Relaxed structures: Pb2CN2Cl2

In Pb2CN2Cl2, a fraction x of the Cl atoms was replaced by Br. Every composition used one cell of 7 atoms with 2 of these sites, and the atoms and the lattice relaxed.

Pb2CN2Cl2 (C2/m), relaxed in r2SCAN (VASP):
{"group": "C2/m", "cell": {"a": 9.717, "b": 4.148, "c": 7.531, "beta": 97.98}, "sites": [["C", "2a", 0, 0, 0], ["Cl", "4i", 0.1276, 0.5, 0.3391], ["N", "4i", 0.119, 0, 0.9611], ["Pb", "4i", 0.188, 0.5, 0.7756]]}

Pb2CN2Cl2 (C2/m), relaxed in SG4 (VASP):
{"group": "C2/m", "cell": {"a": 9.666, "b": 4.122, "c": 7.432, "beta": 98.16}, "sites": [["C", "2a", 0, 0, 0], ["Cl", "4i", 0.1276, 0.5, 0.3383], ["N", "4i", 0.1195, 0, 0.9596], ["Pb", "4i", 0.1879, 0.5, 0.7745]]}

Pb2CN2Cl2 (C2/m), relaxed in HSE06 (VASP):
{"group": "C2/m", "cell": {"a": 9.682, "b": 4.182, "c": 7.623, "beta": 97.58}, "sites": [["C", "2a", 0, 0, 0], ["Cl", "4i", 0.1294, 0.5, 0.3384], ["N", "4i", 0.1197, 0, 0.9633], ["Pb", "4i", 0.1914, 0.5, 0.7786]]}

Pb2CN2BrCl (Cm), relaxed in PBEsol (VASP):
{"group": "Cm", "cell": {"a": 9.76, "b": 4.135, "c": 7.631, "beta": 97.61}, "sites": [["Br", "2a", 0.1247, 0.5, 0.349], ["C", "2a", 0.0002, 0, 0.9977], ["Cl", "2a", 0.3728, 0, 0.6683], ["N", "2a", 0.1194, 0, 0.9595], ["N", "2a", 0.3808, 0.5, 0.0359], ["Pb", "2a", 0.1909, 0.5, 0.7768], ["Pb", "2a", 0.3112, 0, 0.2128]]}

Pb2CN2BrCl (Cm), relaxed in SG4 (VASP):
{"group": "Cm", "cell": {"a": 9.749, "b": 4.148, "c": 7.665, "beta": 97.49}, "sites": [["Br", "2a", 0.1256, 0.5, 0.3487], ["C", "2a", 0.0002, 0, 0.9977], ["Cl", "2a", 0.372, 0, 0.6699], ["N", "2a", 0.1193, 0, 0.96], ["N", "2a", 0.3807, 0.5, 0.0352], ["Pb", "2a", 0.1916, 0.5, 0.7775], ["Pb", "2a", 0.3106, 0, 0.211]]}

Pb2CN2BrCl (Cm), relaxed in HSE06 (VASP):
{"group": "Cm", "cell": {"a": 9.74, "b": 4.212, "c": 7.945, "beta": 96.85}, "sites": [["Br", "2a", 0.1282, 0.5, 0.3497], ["C", "2a", 0.4996, 0.5, 0.9969], ["Cl", "2a", 0.3712, 0, 0.6755], ["N", "2a", 0.1192, 0, 0.9634], ["N", "2a", 0.3795, 0.5, 0.0303], ["Pb", "2a", 0.1957, 0.5, 0.781], ["Pb", "2a", 0.3066, 0, 0.2032]]}

Pb2CN2Br2 (C2/m), relaxed in PBEsol (VASP):
{"group": "C2/m", "cell": {"a": 9.863, "b": 4.181, "c": 7.716, "beta": 97.42}, "sites": [["Br", "4i", 0.1257, 0.5, 0.3437], ["C", "2a", 0, 0, 0], ["N", "4i", 0.1184, 0, 0.9628], ["Pb", "4i", 0.1898, 0.5, 0.7867]]}

Pb2CN2Br2 (C2/m), relaxed in SG4 (VASP):
{"group": "C2/m", "cell": {"a": 9.853, "b": 4.193, "c": 7.735, "beta": 97.33}, "sites": [["Br", "4i", 0.1263, 0.5, 0.3431], ["C", "2a", 0, 0, 0], ["N", "4i", 0.1184, 0, 0.9633], ["Pb", "4i", 0.1903, 0.5, 0.7876]]}

Pb2CN2Br2 (C2/m), relaxed in HSE06 (VASP):
{"group": "C2/m", "cell": {"a": 9.825, "b": 4.261, "c": 8.076, "beta": 96.57}, "sites": [["Br", "4i", 0.1279, 0.5, 0.34], ["C", "2a", 0, 0, 0], ["N", "4i", 0.1193, 0, 0.968], ["Pb", "4i", 0.1954, 0.5, 0.7943]]}
